Relaxed structures: ZnSe

A uniaxial stress strained ZnSe along [11-20]. Positive strain is tensile. The atoms and the rest of the lattice relaxed, so that the only stress is the imposed one.

ZnSe (P63mc), -0.8% uniaxial strain along [11-20], relaxed in PBEsol:
{"group": "Cmc2_1", "cell": {"a": 3.95, "b": 6.919, "c": 32.601}, "sites": [["Se", "4a", 0, 0.0009, 0.6252], ["Se", "4a", 0, 0.0019, 0.425], ["Se", "4a", 0, 0.3297, 0.025], ["Se", "4a", 0, 0.3332, 0.7251], ["Se", "4a", 0, 0.3343, 0.3251], ["Zn", "4a", 0, 0.0012, 0.7], ["Zn", "4a", 0, 0.0021, 0.4998], ["Zn", "4a", 0, 0.3311, 0.0999], ["Zn", "4a", 0, 0.3338, 0.7999], ["Zn", "4a", 0, 0.3338, 0.3999]]}

ZnSe (P63mc), -1.6% uniaxial strain along [11-20], relaxed in PBEsol:
{"group": "Cmc2_1", "cell": {"a": 3.919, "b": 6.942, "c": 32.653}, "sites": [["Se", "4a", 0, 0.0042, 0.6253], ["Se", "4a", 0, 0.006, 0.4251], ["Se", "4a", 0, 0.3233, 0.025], ["Se", "4a", 0, 0.3342, 0.7252], ["Se", "4a", 0, 0.3359, 0.3252], ["Zn", "4a", 0, 0.0038, 0.6999], ["Zn", "4a", 0, 0.007, 0.4997], ["Zn", "4a", 0, 0.3261, 0.0999], ["Zn", "4a", 0, 0.3338, 0.7999], ["Zn", "4a", 0, 0.3363, 0.3998]]}

ZnSe (P63mc), -2.4% uniaxial strain along [11-20], relaxed in PBEsol:
{"group": "Cmc2_1", "cell": {"a": 3.887, "b": 6.963, "c": 32.706}, "sites": [["Se", "4a", 0, 0.0051, 0.6254], ["Se", "4a", 0, 0.0079, 0.4252], ["Se", "4a", 0, 0.3198, 0.0251], ["Se", "4a", 0, 0.334, 0.7253], ["Se", "4a", 0, 0.3368, 0.3252], ["Zn", "4a", 0, 0.0051, 0.6998], ["Zn", "4a", 0, 0.009, 0.4996], ["Zn", "4a", 0, 0.3239, 0.0998], ["Zn", "4a", 0, 0.3343, 0.7998], ["Zn", "4a", 0, 0.3367, 0.3997]]}

ZnSe (P63mc), -2.4% uniaxial strain along [11-20], relaxed in r2SCAN:
{"group": "Cmc2_1", "cell": {"a": 3.91, "b": 7.003, "c": 32.888}, "sites": [["Se", "4a", 0, 0.0078, 0.6254], ["Se", "4a", 0, 0.0099, 0.4252], ["Se", "4a", 0, 0.317, 0.0251], ["Se", "4a", 0, 0.3354, 0.7253], ["Se", "4a", 0, 0.3373, 0.3252], ["Zn", "4a", 0, 0.0064, 0.6999], ["Zn", "4a", 0, 0.0121, 0.4996], ["Zn", "4a", 0, 0.3213, 0.0998], ["Zn", "4a", 0, 0.3337, 0.7998], ["Zn", "4a", 0, 0.3389, 0.3997]]}

ZnSe (P63mc), -2.4% uniaxial strain along [11-20], other dimensions held, relaxed in PBEsol:
{"group": "Cmc2_1", "cell": {"a": 3.887, "b": 6.898, "c": 32.548}, "sites": [["Se", "4a", 0, 0.0045, 0.6254], ["Se", "4a", 0, 0.0065, 0.4252], ["Se", "4a", 0, 0.3223, 0.0251], ["Se", "4a", 0, 0.3342, 0.7253], ["Se", "4a", 0, 0.3361, 0.3252], ["Zn", "4a", 0, 0.0042, 0.6998], ["Zn", "4a", 0, 0.0076, 0.4996], ["Zn", "4a", 0, 0.3255, 0.0998], ["Zn", "4a", 0, 0.3339, 0.7998], ["Zn", "4a", 0, 0.3364, 0.3997]]}
